Relaxed structures: LiAlSe2

The amount of Ge in LiAlSe2 was varied, by putting it in place of one Al atom in cells of 40 and 16 atoms. In each cell the atoms and the lattice relaxed.

LiAlSe2 (I-42d), relaxed in r2SCAN (VASP):
{"group": "I-42d", "cell": {"a": 5.871, "c": 10.738}, "sites": [["Al", "4b", 0, 0, 0.5], ["Li", "4a", 0, 0, 0], ["Se", "8d", 0.2267, 0.25, 0.625]]}

LiAlSe2 (I-42d), relaxed in r2SCAN+D3(BJ) (GPAW):
{"group": "I-42d", "cell": {"a": 5.833, "c": 10.705}, "sites": [["Al", "4b", 0, 0, 0.5], ["Li", "4a", 0, 0, 0], ["Se", "8d", 0.2288, 0.25, 0.625]]}

Ge substituting for Al in LiAlSe2 (I-42d), 10% Ge, spin-polarized, relaxed in r2SCAN (VASP):
{"group": "I-4", "cell": {"a": 13.134, "c": 10.824}, "sites": [["Al", "2c", 0, 0.5, 0.25], ["Al", "8g", 0.0991, 0.7964, 0.7543], ["Al", "8g", 0.1007, 0.3012, 0.0007], ["Ge", "2b", 0, 0, 0.5], ["Li", "2a", 0, 0, 0], ["Li", "2d", 0, 0.5, 0.75], ["Li", "8g", 0.0987, 0.798, 0.2441], ["Li", "8g", 0.0993, 0.2986, 0.4964], ["Se", "8g", 0.0444, 0.152, 0.6342], ["Se", "8g", 0.046, 0.6562, 0.88], ["Se", "8g", 0.0548, 0.6414, 0.3727], ["Se", "8g", 0.0619, 0.1544, 0.1233], ["Se", "8g", 0.238, 0.7452, 0.6253]]}

Ge substituting for Al in LiAlSe2 (I-42d), 10% Ge, spin-polarized, relaxed in PBEsol (VASP):
{"group": "I-4", "cell": {"a": 13.107, "c": 10.775}, "sites": [["Al", "2c", 0, 0.5, 0.25], ["Al", "8g", 0.0989, 0.7963, 0.7542], ["Al", "8g", 0.1008, 0.3011, 0.001], ["Ge", "2b", 0, 0, 0.5], ["Li", "2a", 0, 0, 0], ["Li", "2d", 0, 0.5, 0.75], ["Li", "8g", 0.0991, 0.2994, 0.4958], ["Li", "8g", 0.0993, 0.7991, 0.2436], ["Se", "8g", 0.0452, 0.1525, 0.6332], ["Se", "8g", 0.0464, 0.6549, 0.8801], ["Se", "8g", 0.0546, 0.6429, 0.3721], ["Se", "8g", 0.0607, 0.1536, 0.1234], ["Se", "8g", 0.2392, 0.7459, 0.6252]]}

Ge substituting for Al in LiAlSe2 (I-42d), 25% Ge, relaxed in r2SCAN (VASP):
16
Lattice="-2.9402 -2.9254 -5.4723 -2.9402 -2.9254 5.4723 -5.8961 5.8665 0" pbc="T T T"
Al -5.891 -2.852 -2.733
Al -5.885 2.868 -2.733
Se -4.505 -1.466 -1.373
Se -7.271 1.482 -1.373
Ge -2.94 -2.925 0.004
Li -5.888 0.008 0.104
Se -7.501 -1.471 1.336
Se -4.276 1.487 1.336
Se -1.544 -1.374 1.445
Se -10.232 1.39 1.445
Li -5.893 -2.897 2.726
Li -5.884 2.913 2.726
Se -4.408 -1.296 4.071
Se -7.368 1.311 4.071
Li -2.94 -2.925 5.401
Al -5.888 0.008 5.437

Ge substituting for Al in LiAlSe2 (I-42d), 25% Ge, relaxed in PBEsol (VASP):
16
Lattice="-2.9322 -2.9152 -5.4512 -2.9322 -2.9152 5.4512 -5.8762 5.8422 0" pbc="T T T"
Al -5.878 -2.841 -2.724
Al -5.862 2.853 -2.724
Se -4.491 -1.445 -1.366
Se -7.25 1.457 -1.366
Ge -2.932 -2.915 -0.005
Li -5.87 0.006 0.104
Se -7.455 -1.474 1.331
Se -4.285 1.486 1.331
Se -1.534 -1.374 1.433
Se -10.207 1.385 1.433
Li -5.87 -2.897 2.717
Li -5.87 2.909 2.717
Se -4.393 -1.315 4.056
Se -7.347 1.326 4.056
Li -2.932 -2.915 5.397
Al -5.87 0.006 5.413

Ge substituting for Al in LiAlSe2 (I-42d), 25% Ge, relaxed in r2SCAN+D3(BJ) (GPAW):
16
Lattice="-2.9237 -2.9117 -5.4398 -2.9237 -2.9117 5.4398 -5.8591 5.8352 0" pbc="T T T"
Al -5.856 -2.842 -2.719
Al -5.851 2.853 -2.719
Se -4.475 -1.453 -1.363
Se -7.231 1.465 -1.363
Ge -2.924 -2.912 0.003
Li -5.853 0.006 0.103
Se -7.444 -1.469 1.329
Se -4.262 1.481 1.329
Se -1.525 -1.371 1.431
Se -10.182 1.383 1.431
Li -5.857 -2.888 2.714
Li -5.849 2.9 2.714
Se -4.38 -1.304 4.046
Se -7.326 1.316 4.046
Li -2.924 -2.912 5.376
Al -5.853 0.006 5.402
